Crystal record: Pt5Ag (Cmmm)

Pt5Ag was built from Pd5Au (Cmmm) by replacing Pd by Pt, then replacing Au by Ag.

Method
The geometry is from r2SCAN (VASP, 500 eV cutoff) under symmetry constraints. Single-point runs followed with rVV10 (Quantum ESPRESSO). Values from PBEsol (GPAW) and the machine-learned potential SevenNet-l3i5 follow a separate relaxation.

Computing times, on virtual CPUs of a shared AMD EPYC server
Method | k-points | One run
r2SCAN (VASP) | 10×10×9 | not given
PBEsol (GPAW) | 10×10×9 | 2.1 min on 8 CPUs
rVV10 (Quantum ESPRESSO) | 10×10×9 | not given
SevenNet-l3i5 | n/a | under 1 s on 1 CPU
One run is the wall time to compute the 6-atom cell from scratch, at fixed geometry with those k-points, plus any analysis of its bands, orbitals and charges, which differs between methods.

Optical values are for the mean permittivity over polarisations, from direct transitions, broadened by 0.1 eV or more, and lack excitons, local fields and phonons. They have a k-mesh of their own (16×16×14), which can leave them a few per cent off. Free electrons have Gaussian fillings of 0.2 eV here, and an assumed damping of 0.1 eV. In tests on known metals, the reflectance of orange or red light was typically 5 points off, but up to 30 in coloured ones such as copper and gold. In tests on known crystals, the index and extinction at 193 nm were typically 0.1 off, and at times 0.6. The density of states is a broadened average over interpolated bands, and can be 20% or more from the value at the Fermi level itself.

Properties
Property | Method and value
Formation energy (eV/atom) | r2SCAN gives 0.006, PBEsol gives 0.021, SevenNet-l3i5 gives 0.027
Volume per atom (Å³) | r2SCAN gives 15.55, PBEsol gives 15.22, SevenNet-l3i5 gives 16.02
Reflectance at 589 nm (%) | r2SCAN gives 74.9, PBEsol gives 72.6
Refractive index at 589 nm | r2SCAN gives 2.01, PBEsol gives 1.97
Extinction coefficient at 193 nm | r2SCAN gives 1.36, PBEsol gives 1.32
Bulk modulus (GPa) | SevenNet-l3i5 gives 214
Density of states at E_F (states/eV per atom) | r2SCAN gives 1.02, PBEsol gives 1.14, rVV10 gives 1.12

It has no band gap in r2SCAN, and the states at the Fermi level are mainly Pt d.

Stability
At 0 K, SevenNet-l3i5 finds no imaginary vibration in a supercell of 48 atoms.

Structure
data_Pt5Ag
_symmetry_space_group_name_H-M 'Cmmm'
_symmetry_Int_Tables_number 65
_cell_length_a 3.981
_cell_length_b 11.943
_cell_length_c 3.925
_cell_angle_alpha 90
_cell_angle_beta 90
_cell_angle_gamma 90
loop_
_atom_site_label
_atom_site_fract_x
_atom_site_fract_y
_atom_site_fract_z
Pt1 0 0 0
Pt2 0 0.3303 0
Pt3 0 0.1648 0.5
Ag1 0 0.5 0.5